Relaxed structures: W3MoS4Te4

A uniaxial stress strained W3MoS4Te4 along [010]. Positive strain is tensile. Indices refer to the conventional cell of the ordered crystal (Pm). The atoms and the rest of the lattice relaxed, so that the only stress is the imposed one.

W3MoS4Te4 (Pm), relaxed in LDA (SIESTA):
{"group": "Pm", "cell": {"a": 5.842, "b": 3.305, "c": 13.185, "beta": 91.84}, "sites": [["Mo", "1b", 0.054, 0.5, 0.5034], ["S", "1a", 0.317, 0, 0.889], ["S", "1a", 0.8444, 0, 0.6019], ["S", "1b", 0.3462, 0.5, 0.637], ["S", "1b", 0.6678, 0.5, 0.4166], ["Te", "1a", 0.166, 0, 0.3494], ["Te", "1a", 0.6745, 0, 0.1375], ["Te", "1b", 0.1757, 0.5, 0.0991], ["Te", "1b", 0.8137, 0.5, 0.8119], ["W", "1a", 0.4544, 0, 0.5153], ["W", "1a", 0.9334, 0, 0.9679], ["W", "1b", 0.553, 0.5, 0.9806]]}

W3MoS4Te4 (Pm), +1% uniaxial strain along [010], relaxed in r2SCAN+D3(BJ) (VASP):
{"group": "Pm", "cell": {"a": 5.898, "b": 3.372, "c": 13.478, "beta": 91.34}, "sites": [["Mo", "1b", 0.054, 0.5, 0.5022], ["S", "1a", 0.3212, 0, 0.8927], ["S", "1a", 0.8429, 0, 0.5989], ["S", "1b", 0.3463, 0.5, 0.6319], ["S", "1b", 0.6655, 0.5, 0.4175], ["Te", "1a", 0.1653, 0, 0.3537], ["Te", "1a", 0.6709, 0, 0.1323], ["Te", "1b", 0.1737, 0.5, 0.0962], ["Te", "1b", 0.8203, 0.5, 0.8192], ["W", "1a", 0.4507, 0, 0.5132], ["W", "1a", 0.9342, 0, 0.9696], ["W", "1b", 0.5551, 0.5, 0.9821]]}

W3MoS4Te4 (Pm), +1% uniaxial strain along [010], relaxed in PBE+D3(BJ) (VASP):
{"group": "Pm", "cell": {"a": 5.88, "b": 3.347, "c": 13.06, "beta": 91.73}, "sites": [["Mo", "1b", 0.0537, 0.5, 0.5016], ["S", "1a", 0.3182, 0, 0.8893], ["S", "1a", 0.8437, 0, 0.6015], ["S", "1b", 0.3455, 0.5, 0.6368], ["S", "1b", 0.667, 0.5, 0.4131], ["Te", "1a", 0.1662, 0, 0.3477], ["Te", "1a", 0.6739, 0, 0.1394], ["Te", "1b", 0.175, 0.5, 0.101], ["Te", "1b", 0.8152, 0.5, 0.8133], ["W", "1a", 0.4537, 0, 0.5138], ["W", "1a", 0.9345, 0, 0.9694], ["W", "1b", 0.5534, 0.5, 0.9825]]}

W3MoS4Te4 (Pm), +1% uniaxial strain along [010], relaxed in LDA (SIESTA):
{"group": "Pm", "cell": {"a": 5.83, "b": 3.339, "c": 13.122, "beta": 91.43}, "sites": [["Mo", "1b", 0.0542, 0.5, 0.503], ["S", "1a", 0.3199, 0, 0.8895], ["S", "1a", 0.843, 0, 0.6015], ["S", "1b", 0.3447, 0.5, 0.6371], ["S", "1b", 0.6677, 0.5, 0.4165], ["Te", "1a", 0.167, 0, 0.3491], ["Te", "1a", 0.6713, 0, 0.1379], ["Te", "1b", 0.1727, 0.5, 0.0991], ["Te", "1b", 0.8181, 0.5, 0.8117], ["W", "1a", 0.4537, 0, 0.5153], ["W", "1a", 0.9338, 0, 0.9678], ["W", "1b", 0.554, 0.5, 0.9809]]}

W3MoS4Te4 (Pm), +2% uniaxial strain along [010], relaxed in r2SCAN+D3(BJ) (VASP):
{"group": "Pm", "cell": {"a": 5.893, "b": 3.405, "c": 13.387, "beta": 90.97}, "sites": [["Mo", "1b", 0.0543, 0.5, 0.5023], ["S", "1a", 0.324, 0, 0.8928], ["S", "1a", 0.8415, 0, 0.5987], ["S", "1b", 0.3457, 0.5, 0.6324], ["S", "1b", 0.6649, 0.5, 0.4177], ["Te", "1a", 0.1641, 0, 0.3538], ["Te", "1a", 0.6685, 0, 0.1327], ["Te", "1b", 0.1716, 0.5, 0.0961], ["Te", "1b", 0.8244, 0.5, 0.8184], ["W", "1a", 0.4499, 0, 0.5133], ["W", "1a", 0.9349, 0, 0.9692], ["W", "1b", 0.5561, 0.5, 0.9819]]}

W3MoS4Te4 (Pm), +2% uniaxial strain along [010], relaxed in PBE+D3(BJ) (VASP):
{"group": "Pm", "cell": {"a": 5.871, "b": 3.38, "c": 12.997, "beta": 91.34}, "sites": [["Mo", "1b", 0.0525, 0.5, 0.5011], ["S", "1a", 0.3222, 0, 0.8899], ["S", "1a", 0.8409, 0, 0.6011], ["S", "1b", 0.3429, 0.5, 0.6369], ["S", "1b", 0.6655, 0.5, 0.413], ["Te", "1a", 0.1657, 0, 0.3474], ["Te", "1a", 0.6725, 0, 0.14], ["Te", "1b", 0.1737, 0.5, 0.1011], ["Te", "1b", 0.8204, 0.5, 0.8131], ["W", "1a", 0.4515, 0, 0.5138], ["W", "1a", 0.9363, 0, 0.9693], ["W", "1b", 0.5557, 0.5, 0.9828]]}

W3MoS4Te4 (Pm), +2% uniaxial strain along [010], relaxed in LDA (SIESTA):
{"group": "Pm", "cell": {"a": 5.821, "b": 3.372, "c": 13.055, "beta": 91.02}, "sites": [["Mo", "1b", 0.0542, 0.5, 0.5025], ["S", "1a", 0.3229, 0, 0.89], ["S", "1a", 0.8413, 0, 0.601], ["S", "1b", 0.3432, 0.5, 0.6372], ["S", "1b", 0.6673, 0.5, 0.4165], ["Te", "1a", 0.1674, 0, 0.3488], ["Te", "1a", 0.6686, 0, 0.1385], ["Te", "1b", 0.1701, 0.5, 0.0992], ["Te", "1b", 0.8227, 0.5, 0.8115], ["W", "1a", 0.4527, 0, 0.5153], ["W", "1a", 0.9345, 0, 0.9678], ["W", "1b", 0.5551, 0.5, 0.9812]]}

W3MoS4Te4 (Pm), +3% uniaxial strain along [010], relaxed in r2SCAN+D3(BJ) (VASP):
{"group": "Pm", "cell": {"a": 5.889, "b": 3.439, "c": 13.305, "beta": 90.58}, "sites": [["Mo", "1b", 0.0533, 0.5, 0.5024], ["S", "1a", 0.3279, 0, 0.8929], ["S", "1a", 0.8389, 0, 0.5985], ["S", "1b", 0.3437, 0.5, 0.6328], ["S", "1b", 0.6632, 0.5, 0.4181], ["Te", "1a", 0.1622, 0, 0.3539], ["Te", "1a", 0.6674, 0, 0.133], ["Te", "1b", 0.1707, 0.5, 0.096], ["Te", "1b", 0.8296, 0.5, 0.8177], ["W", "1a", 0.448, 0, 0.5134], ["W", "1a", 0.9369, 0, 0.9688], ["W", "1b", 0.5583, 0.5, 0.9819]]}

W3MoS4Te4 (Pm), +3% uniaxial strain along [010], relaxed in PBE+D3(BJ) (VASP):
{"group": "Pm", "cell": {"a": 5.865, "b": 3.413, "c": 12.913, "beta": 90.64}, "sites": [["Mo", "1b", 0.0504, 0.5, 0.5006], ["S", "1a", 0.3288, 0, 0.8906], ["S", "1a", 0.8355, 0, 0.6004], ["S", "1b", 0.3382, 0.5, 0.637], ["S", "1b", 0.6634, 0.5, 0.413], ["Te", "1a", 0.1641, 0, 0.3468], ["Te", "1a", 0.6712, 0, 0.141], ["Te", "1b", 0.1726, 0.5, 0.1012], ["Te", "1b", 0.8289, 0.5, 0.8127], ["W", "1a", 0.4476, 0, 0.5134], ["W", "1a", 0.9397, 0, 0.9693], ["W", "1b", 0.5596, 0.5, 0.9834]]}

W3MoS4Te4 (Pm), +3% uniaxial strain along [010], relaxed in LDA (SIESTA):
{"group": "Pm", "cell": {"a": 5.812, "b": 3.406, "c": 12.991, "beta": 90.55}, "sites": [["Mo", "1b", 0.0481, 0.5, 0.502], ["S", "1a", 0.3325, 0, 0.8905], ["S", "1a", 0.8331, 0, 0.6004], ["S", "1b", 0.3354, 0.5, 0.6372], ["S", "1b", 0.6608, 0.5, 0.4166], ["Te", "1a", 0.1614, 0, 0.3484], ["Te", "1a", 0.6713, 0, 0.1391], ["Te", "1b", 0.1739, 0.5, 0.0994], ["Te", "1b", 0.8342, 0.5, 0.8112], ["W", "1a", 0.4451, 0, 0.5152], ["W", "1a", 0.9417, 0, 0.9679], ["W", "1b", 0.5626, 0.5, 0.9815]]}

W3MoS4Te4 (Pm), +3% uniaxial strain along [010], other dimensions held, relaxed in r2SCAN+D3(BJ) (VASP):
{"group": "Pm", "cell": {"a": 5.907, "b": 3.439, "c": 13.548, "beta": 91.56}, "sites": [["Mo", "1b", 0.0519, 0.5, 0.5028], ["S", "1a", 0.325, 0, 0.8941], ["S", "1a", 0.8419, 0, 0.5976], ["S", "1b", 0.3473, 0.5, 0.6308], ["S", "1b", 0.6594, 0.5, 0.4201], ["Te", "1a", 0.1569, 0, 0.3565], ["Te", "1a", 0.6732, 0, 0.1297], ["Te", "1b", 0.1762, 0.5, 0.0941], ["Te", "1b", 0.8247, 0.5, 0.82], ["W", "1a", 0.4476, 0, 0.5136], ["W", "1a", 0.937, 0, 0.9688], ["W", "1b", 0.5589, 0.5, 0.9813]]}

W3MoS4Te4 (Pm), +3% uniaxial strain along [010], other dimensions held, relaxed in PBE+D3(BJ) (VASP):
{"group": "Pm", "cell": {"a": 5.891, "b": 3.413, "c": 13.112, "beta": 91.94}, "sites": [["Mo", "1b", 0.0513, 0.5, 0.5014], ["S", "1a", 0.3222, 0, 0.8914], ["S", "1a", 0.8421, 0, 0.6002], ["S", "1b", 0.3456, 0.5, 0.6354], ["S", "1b", 0.6608, 0.5, 0.415], ["Te", "1a", 0.1592, 0, 0.3494], ["Te", "1a", 0.6762, 0, 0.1375], ["Te", "1b", 0.1778, 0.5, 0.0995], ["Te", "1b", 0.8199, 0.5, 0.8144], ["W", "1a", 0.4498, 0, 0.5139], ["W", "1a", 0.9374, 0, 0.9691], ["W", "1b", 0.5578, 0.5, 0.9823]]}

W3MoS4Te4 (Pm), +3% uniaxial strain along [010], other dimensions held, relaxed in LDA (SIESTA):
{"group": "Pm", "cell": {"a": 5.839, "b": 3.406, "c": 13.189, "beta": 91.85}, "sites": [["Mo", "1b", 0.0501, 0.5, 0.503], ["S", "1a", 0.3247, 0, 0.8912], ["S", "1a", 0.8409, 0, 0.6004], ["S", "1b", 0.3439, 0.5, 0.6358], ["S", "1b", 0.6596, 0.5, 0.4191], ["Te", "1a", 0.1578, 0, 0.3512], ["Te", "1a", 0.676, 0, 0.1353], ["Te", "1b", 0.1776, 0.5, 0.0973], ["Te", "1b", 0.8232, 0.5, 0.8126], ["W", "1a", 0.4486, 0, 0.5159], ["W", "1a", 0.9381, 0, 0.9672], ["W", "1b", 0.5596, 0.5, 0.9803]]}
